Relaxed structures: CsBr

In CsBr, a fraction x of the Br atoms was replaced by I. Every composition used one cell of 8 atoms with 4 of these sites, and the atoms and the lattice relaxed.

CsBr (Pm-3m), relaxed in r2SCAN+D3(BJ) (GPAW):
{"group": "Pm-3m", "cell": {"a": 4.287}, "sites": [["Br", "1b", 0.5, 0.5, 0.5], ["Cs", "1a", 0, 0, 0]]}

CsBr (Pm-3m), relaxed in PBE (SIESTA):
{"group": "Pm-3m", "cell": {"a": 4.299}, "sites": [["Br", "1b", 0.5, 0.5, 0.5], ["Cs", "1a", 0, 0, 0]]}

Cs4IBr3 (Im-3m), relaxed in PBEsol (VASP):
{"group": "Im-3m", "cell": {"a": 8.652}, "sites": [["Br", "6b", 0, 0, 0.5], ["Cs", "8c", 0.25, 0.25, 0.25], ["I", "2a", 0, 0, 0]]}

Cs4IBr3 (Im-3m), relaxed in PBE (SIESTA):
{"group": "Im-3m", "cell": {"a": 8.754}, "sites": [["Br", "6b", 0, 0, 0.5], ["Cs", "8c", 0.25, 0.25, 0.25], ["I", "2a", 0, 0, 0]]}

Cs2IBr (P4/mmm), relaxed in PBEsol (VASP):
{"group": "P4/mmm", "cell": {"a": 6.21, "c": 4.401}, "sites": [["Br", "1b", 0, 0, 0.5], ["Cs", "2f", 0, 0.5, 0], ["I", "1d", 0.5, 0.5, 0.5]]}

Cs2IBr (P4/mmm), relaxed in PBE (SIESTA):
{"group": "P4/mmm", "cell": {"a": 6.284, "c": 4.451}, "sites": [["Br", "1b", 0, 0, 0.5], ["Cs", "2f", 0, 0.5, 0], ["I", "1d", 0.5, 0.5, 0.5]]}

Cs4I3Br (Im-3m), relaxed in PBEsol (VASP):
{"group": "Im-3m", "cell": {"a": 8.915}, "sites": [["Br", "2a", 0, 0, 0], ["Cs", "8c", 0.25, 0.25, 0.25], ["I", "6b", 0, 0, 0.5]]}

Cs4I3Br (Im-3m), relaxed in PBE (SIESTA):
{"group": "Im-3m", "cell": {"a": 9.019}, "sites": [["Br", "2a", 0, 0, 0], ["Cs", "8c", 0.25, 0.25, 0.25], ["I", "6b", 0, 0, 0.5]]}

CsI (Pm-3m), relaxed in PBE (SIESTA):
{"group": "Pm-3m", "cell": {"a": 4.568}, "sites": [["Cs", "1a", 0, 0, 0], ["I", "1b", 0.5, 0.5, 0.5]]}
